Relaxed structures from a DFT study of Ce on In's site in InN (P63mc)

They can include metastable forms and reference structures, such as a clean host or a free molecule. Learned potentials proposed many of the starting structures, and made any amorphous part.

A periodic cell (CeIn35N36, charge +1), relaxed in r2SCAN:
72
Lattice="10.6423 0 0 5.3212 9.2165 0 0 0 11.4437" pbc="T T T"
N 5.325 5.12 2.148
N 3.546 2.047 2.162
N 7.102 2.047 2.16
N 10.644 2.048 2.171
N 8.876 5.119 2.16
N 12.416 5.116 2.161
N 7.099 8.196 2.159
N 10.646 8.193 2.153
N 14.195 8.196 2.16
In 3.556 4.099 2.849
In 7.093 4.1 2.848
In 5.325 7.163 2.848
In 1.79 1.016 2.885
In 5.324 1.02 2.853
In 8.855 1.015 2.888
In 10.645 4.111 2.889
In 8.877 7.171 2.853
In 12.415 7.17 2.852
N 1.777 1.03 5.047
N 5.331 1.026 5.015
N 8.883 1.03 5.049
N 3.561 4.102 5.014
N 7.103 4.103 5.013
N 5.334 7.168 5.012
N 8.883 7.174 5.016
N 12.425 7.172 5.014
N 10.652 4.092 5.051
In 3.566 2.059 5.702
In 7.096 2.061 5.702
In 5.332 5.124 5.711
In 8.869 5.13 5.704
In 12.436 5.129 5.704
In 7.105 8.185 5.702
In 10.655 8.197 5.706
In 14.203 8.183 5.701
In 10.652 2.05 5.755
N 3.559 2.052 7.869
N 7.083 2.053 7.869
N 5.323 5.116 7.883
N 8.859 5.124 7.872
N 12.429 5.122 7.871
N 7.097 8.175 7.87
N 10.646 8.19 7.875
N 14.193 8.171 7.867
N 10.642 2.042 7.966
In 1.817 0.996 8.528
In 8.825 0.993 8.523
In 10.643 4.138 8.527
In 5.321 1.018 8.558
In 3.551 4.094 8.567
In 7.094 4.095 8.567
In 5.323 7.162 8.566
In 8.874 7.167 8.558
In 12.415 7.166 8.559
N 1.853 0.985 10.72
N 5.325 1.018 10.728
N 8.794 0.981 10.714
N 3.55 4.096 10.741
N 7.109 4.097 10.741
N 10.649 4.183 10.718
N 5.33 7.178 10.74
N 8.887 7.177 10.725
N 12.414 7.173 10.729
Ce 10.643 2.048 11.353
In 3.596 2.054 11.441
In 7.057 2.054 11.438
In 5.33 5.123 11.427
In 8.851 5.165 11.44
In 12.447 5.159 11.44
In 7.125 8.154 11.439
In 10.65 8.197 11.432
In 14.176 8.155 11.439

A periodic cell (CeIn69N70, charge +1), relaxed in r2SCAN:
140
Lattice="10.6423 6.1444 -5.7219 3.5474 12.2887 5.7219 12.4161 -3.0722 5.7219" pbc="T T T"
N 8.867 5.122 -3.564
N 12.41 5.124 -3.563
N 10.641 8.192 -3.572
In 7.091 4.092 -2.865
In 10.64 4.093 -2.869
In 8.852 7.159 -2.851
In 12.429 7.16 -2.847
N 1.843 0.983 -0.714
N 7.093 4.097 -0.697
N 10.639 4.101 -0.701
N 14.18 4.099 -0.699
N 17.707 4.088 -0.704
N 8.87 7.169 -0.696
N 12.418 7.17 -0.69
N 15.962 7.172 -0.695
N 10.646 10.24 -0.69
N 14.189 10.24 -0.698
N 12.419 13.309 -0.694
In 3.607 2.045 -0.003
In 7.11 2.051 -0.002
In 10.638 2.055 -0.013
In 14.196 2.054 -0.014
In 5.322 5.121 -0.005
In 8.866 5.12 -0.003
In 12.411 5.12 -0.003
In 15.947 5.125 -0.006
In 19.45 5.118 -0.007
In 7.093 8.19 -0.003
In 10.643 8.192 -0.002
In 14.192 8.198 0.004
In 17.733 8.198 -0.003
In 8.866 11.259 -0.003
In 12.423 11.263 0.005
In 15.961 11.263 0
In 14.192 14.33 -0.002
N 5.311 -1.022 2.162
N 3.543 2.048 2.16
N 7.092 2.049 2.168
N 17.738 2.049 2.165
N 10.628 2.06 2.159
N 14.202 2.061 2.158
N 1.771 5.116 2.16
N 5.317 5.118 2.162
N 8.861 5.122 2.163
N 12.413 5.122 2.165
N 15.966 5.126 2.162
N 19.511 5.119 2.157
N 7.092 8.185 2.163
N 10.639 8.19 2.164
N 14.189 8.198 2.173
N 17.738 8.197 2.168
N 21.285 8.186 2.158
N 8.869 11.261 2.165
N 12.42 11.261 2.174
N 15.961 11.264 2.172
N 19.505 11.261 2.173
N 10.649 14.337 2.163
N 14.194 14.335 2.169
N 17.73 14.334 2.173
In 12.415 1.077 2.815
In 5.322 1.023 2.858
In 8.863 1.025 2.853
In 15.965 1.025 2.852
In 3.548 4.097 2.857
In 7.091 4.098 2.857
In 10.635 4.11 2.853
In 14.191 4.111 2.852
In 17.731 4.096 2.857
In 5.32 7.165 2.858
In 8.866 7.167 2.858
In 12.414 7.172 2.854
In 15.963 7.172 2.854
In 19.507 7.168 2.852
In 23.058 7.184 2.875
In 7.103 10.227 2.852
In 10.644 10.237 2.854
In 14.194 10.243 2.874
In 17.73 10.243 2.87
In 21.28 10.239 2.855
In 8.882 13.307 2.851
In 12.419 13.311 2.855
In 15.962 13.305 2.871
In 19.507 13.311 2.855
In 17.733 16.382 2.855
N 10.572 -2.09 5.007
N 8.874 1.02 5.026
N 15.955 1.018 5.025
N 12.416 1.103 5.008
N 7.092 4.096 5.027
N 10.633 4.122 5.022
N 14.197 4.123 5.021
N 17.737 4.094 5.024
N 5.32 7.165 5.027
N 8.869 7.168 5.027
N 12.414 7.171 5.023
N 15.967 7.171 5.023
N 19.514 7.162 5.02
N 3.547 10.246 5.027
N 7.113 10.219 5.021
N 10.644 10.236 5.023
N 21.283 10.23 5.023
N 8.897 13.304 5.02
N 12.421 13.313 5.024
N 19.51 13.312 5.024
N 23.037 13.29 5.019
N 14.198 10.245 5.053
N 17.732 10.244 5.05
N 15.964 13.306 5.051
Ce 12.416 -1.025 5.625
In 10.613 2.098 5.716
In 14.217 2.1 5.719
In 8.856 5.129 5.724
In 12.414 5.129 5.716
In 15.974 5.131 5.72
In 7.096 8.177 5.723
In 10.641 8.191 5.714
In 14.19 8.184 5.707
In 17.741 8.185 5.708
In 5.35 11.213 5.717
In 23.055 11.247 5.717
In 8.875 11.258 5.715
In 12.409 11.267 5.707
In 19.519 11.267 5.707
In 21.278 14.333 5.717
In 24.8 14.285 5.715
In 15.965 11.265 5.756
N 12.413 5.11 7.885
N 15.962 5.117 7.89
N 10.638 8.19 7.885
N 14.184 8.173 7.881
N 17.74 8.174 7.881
N 12.396 11.269 7.88
N 19.528 11.269 7.88
N 15.962 11.264 7.979
In 14.141 10.213 8.536
In 17.783 10.213 8.537
In 14.189 4.097 8.581
In 12.403 7.157 8.571
In 15.962 7.163 8.575
In 10.626 10.236 8.571

A periodic cell (CeIn35N36, charge +1), relaxed in HSE06:
72
Lattice="10.6423 0 0 5.3212 9.2165 0 0 0 11.4437" pbc="T T T"
N 5.324 5.119 2.149
N 3.545 2.045 2.16
N 7.103 2.046 2.16
N 10.644 2.046 2.157
N 8.876 5.116 2.159
N 12.415 5.114 2.159
N 7.098 8.196 2.159
N 10.646 8.191 2.152
N 14.194 8.196 2.159
In 3.554 4.097 2.848
In 7.094 4.098 2.848
In 5.324 7.162 2.847
In 1.789 1.015 2.885
In 5.323 1.019 2.851
In 8.856 1.014 2.886
In 10.645 4.11 2.886
In 8.876 7.17 2.852
In 12.415 7.168 2.851
N 1.777 1.03 5.045
N 5.33 1.026 5.014
N 8.882 1.03 5.046
N 3.559 4.101 5.013
N 7.102 4.102 5.014
N 10.651 4.094 5.047
N 5.331 7.169 5.013
N 8.88 7.173 5.016
N 12.424 7.173 5.014
In 3.565 2.059 5.702
In 7.095 2.059 5.703
In 10.651 2.051 5.745
In 5.33 5.124 5.709
In 8.868 5.129 5.705
In 12.435 5.129 5.703
In 7.103 8.186 5.704
In 10.652 8.197 5.706
In 14.2 8.184 5.702
N 3.558 2.052 7.87
N 7.086 2.053 7.871
N 5.324 5.118 7.882
N 8.862 5.123 7.874
N 12.428 5.123 7.872
N 7.098 8.179 7.872
N 10.646 8.191 7.876
N 14.193 8.176 7.87
N 10.644 2.044 7.957
In 1.814 1 8.529
In 8.831 0.998 8.525
In 10.645 4.136 8.529
In 5.322 1.02 8.559
In 3.552 4.095 8.567
In 7.095 4.096 8.567
In 5.324 7.163 8.566
In 8.874 7.168 8.559
In 12.416 7.167 8.559
N 1.828 1.002 10.726
N 5.327 1.021 10.731
N 8.822 0.996 10.723
N 3.551 4.096 10.741
N 7.111 4.096 10.741
N 10.652 4.151 10.726
N 5.331 7.18 10.741
N 8.885 7.176 10.728
N 12.417 7.173 10.73
Ce 10.643 2.047 11.368
In 3.593 2.054 11.439
In 7.062 2.053 11.438
In 5.33 5.124 11.428
In 8.857 5.16 11.439
In 12.445 5.155 11.438
In 7.124 8.16 11.438
In 10.651 8.197 11.431
In 14.178 8.159 11.438

A periodic cell (CeIn35N36, net moment 1 μB), relaxed in HSE06:
72
Lattice="10.6423 0 0 5.3212 9.2165 0 0 0 11.4437" pbc="T T T"
In 3.597 2.054 -0.001
In 8.859 5.157 0
In 12.45 5.152 0
N 3.553 2.048 2.165
N 7.107 2.048 2.163
N 10.65 2.052 2.166
N 5.33 5.121 2.152
N 8.881 5.121 2.164
N 12.424 5.12 2.165
N 7.104 8.198 2.162
N 10.653 8.194 2.156
N 14.201 8.197 2.163
In 1.797 1.017 2.887
In 5.33 1.02 2.857
In 8.861 1.016 2.888
In 3.561 4.1 2.852
In 7.099 4.1 2.851
In 10.651 4.115 2.887
In 5.33 7.163 2.852
In 8.882 7.172 2.858
In 12.421 7.171 2.857
N 1.782 1.03 5.046
N 5.335 1.026 5.02
N 8.886 1.03 5.047
N 3.563 4.102 5.018
N 7.107 4.102 5.017
N 10.656 4.093 5.048
N 5.335 7.169 5.017
N 8.884 7.173 5.021
N 12.427 7.173 5.02
In 3.569 2.059 5.705
In 7.101 2.059 5.706
In 5.336 5.124 5.712
In 8.875 5.129 5.708
In 12.439 5.129 5.707
In 7.108 8.187 5.706
In 10.657 8.197 5.711
In 14.205 8.185 5.707
In 10.656 2.052 5.75
N 3.565 2.053 7.872
N 7.093 2.054 7.874
N 5.33 5.12 7.884
N 8.87 5.125 7.876
N 12.433 5.125 7.875
N 7.105 8.181 7.874
N 10.652 8.193 7.881
N 14.198 8.178 7.874
N 10.65 2.046 7.957
In 1.818 1.002 8.532
In 8.838 1 8.531
In 10.651 4.135 8.536
In 5.328 1.022 8.562
In 3.557 4.096 8.569
In 7.101 4.097 8.571
In 5.33 7.165 8.569
In 8.879 7.169 8.562
In 12.422 7.168 8.564
N 1.845 0.992 10.723
N 5.331 1.02 10.734
N 8.817 0.989 10.723
N 3.554 4.095 10.742
N 7.112 4.096 10.744
N 10.654 4.16 10.729
N 5.334 7.175 10.742
N 8.889 7.174 10.731
N 12.421 7.171 10.735
Ce 10.654 2.042 11.368
In 7.067 2.054 11.442
In 5.333 5.122 11.431
In 7.126 8.156 11.442
In 10.655 8.195 11.436
In 14.185 8.157 11.442

A periodic cell (CeIn35N36, charge +1), relaxed in DD-RSH-CAM:
72
Lattice="10.6423 0 0 5.3212 9.2165 0 0 0 11.4437" pbc="T T T"
N 5.324 5.119 2.149
N 3.544 2.045 2.16
N 7.102 2.045 2.16
N 10.643 2.046 2.156
N 8.876 5.116 2.159
N 12.415 5.114 2.159
N 7.098 8.196 2.158
N 10.646 8.191 2.152
N 14.194 8.195 2.159
In 3.554 4.097 2.847
In 7.094 4.098 2.847
In 5.324 7.162 2.846
In 12.415 7.168 2.85
In 1.791 1.014 2.886
In 5.323 1.019 2.85
In 8.854 1.013 2.888
In 10.644 4.111 2.887
In 8.876 7.169 2.851
N 1.778 1.03 5.046
N 5.33 1.026 5.014
N 8.881 1.03 5.047
N 3.559 4.102 5.013
N 7.102 4.102 5.014
N 10.651 4.094 5.047
N 5.332 7.169 5.013
N 8.88 7.173 5.016
N 12.424 7.173 5.014
In 3.565 2.059 5.702
In 7.095 2.059 5.703
In 10.65 2.051 5.744
In 5.33 5.124 5.708
In 8.869 5.129 5.705
In 12.435 5.129 5.703
In 7.103 8.186 5.704
In 10.652 8.197 5.705
In 14.2 8.184 5.702
N 3.558 2.052 7.87
N 7.086 2.052 7.872
N 5.324 5.118 7.881
N 8.863 5.123 7.875
N 12.428 5.122 7.872
N 7.098 8.18 7.873
N 10.645 8.191 7.876
N 14.192 8.176 7.87
N 10.643 2.043 7.954
In 1.812 1.002 8.53
In 8.832 0.999 8.525
In 10.646 4.133 8.529
In 5.322 1.02 8.558
In 3.552 4.095 8.566
In 7.095 4.095 8.566
In 5.324 7.164 8.565
In 8.874 7.168 8.558
In 12.416 7.166 8.558
N 1.82 1.009 10.729
N 5.327 1.021 10.73
N 8.829 1 10.725
N 3.552 4.097 10.741
N 7.112 4.097 10.741
N 10.654 4.141 10.728
N 5.332 7.181 10.741
N 8.886 7.176 10.728
N 12.417 7.172 10.73
Ce 10.641 2.046 11.381
In 3.591 2.055 11.438
In 7.062 2.054 11.437
In 5.331 5.125 11.427
In 8.859 5.159 11.437
In 12.445 5.154 11.437
In 7.125 8.162 11.436
In 10.651 8.197 11.431
In 14.178 8.16 11.437

A periodic cell (CeIn35N36, net moment 1 μB), relaxed in DD-RSH-CAM:
72
Lattice="10.6423 0 0 5.3212 9.2165 0 0 0 11.4437" pbc="T T T"
N 3.552 2.048 2.164
N 7.108 2.048 2.162
N 10.65 2.048 2.152
N 5.33 5.121 2.151
N 8.882 5.119 2.161
N 12.422 5.117 2.163
N 7.103 8.198 2.16
N 10.653 8.193 2.155
N 14.201 8.198 2.162
In 1.798 1.016 2.889
In 5.329 1.02 2.856
In 8.859 1.015 2.891
In 3.561 4.1 2.852
In 7.099 4.1 2.851
In 10.651 4.113 2.889
In 5.331 7.162 2.851
In 8.882 7.171 2.856
In 12.421 7.17 2.855
N 1.781 1.031 5.048
N 5.335 1.027 5.019
N 8.887 1.03 5.05
N 3.563 4.102 5.018
N 7.107 4.102 5.017
N 10.656 4.091 5.049
N 5.335 7.17 5.017
N 8.884 7.173 5.019
N 12.428 7.173 5.018
In 3.569 2.059 5.706
In 7.101 2.06 5.707
In 5.336 5.125 5.712
In 8.875 5.129 5.707
In 12.439 5.129 5.707
In 7.109 8.186 5.707
In 10.657 8.197 5.708
In 14.205 8.185 5.707
In 10.656 2.051 5.754
N 3.564 2.053 7.874
N 7.094 2.054 7.876
N 5.33 5.12 7.885
N 8.87 5.124 7.877
N 12.433 5.124 7.876
N 7.105 8.182 7.875
N 10.652 8.193 7.878
N 14.198 8.179 7.875
N 10.65 2.045 7.962
In 1.819 1.001 8.533
In 8.838 0.999 8.532
In 10.651 4.135 8.535
In 5.328 1.021 8.561
In 3.558 4.096 8.568
In 7.102 4.097 8.569
In 5.33 7.165 8.568
In 8.88 7.169 8.56
In 12.421 7.168 8.562
N 1.821 1.01 10.732
N 5.331 1.02 10.733
N 8.838 1.003 10.732
N 3.554 4.095 10.742
N 7.115 4.096 10.744
N 10.656 4.134 10.734
N 5.335 7.179 10.743
N 8.889 7.174 10.729
N 12.421 7.171 10.734
Ce 10.649 2.043 11.383
In 3.597 2.053 11.442
In 7.067 2.053 11.441
In 5.334 5.123 11.43
In 8.863 5.157 11.441
In 12.448 5.152 11.441
In 7.129 8.16 11.439
In 10.655 8.195 11.435
In 14.183 8.159 11.44
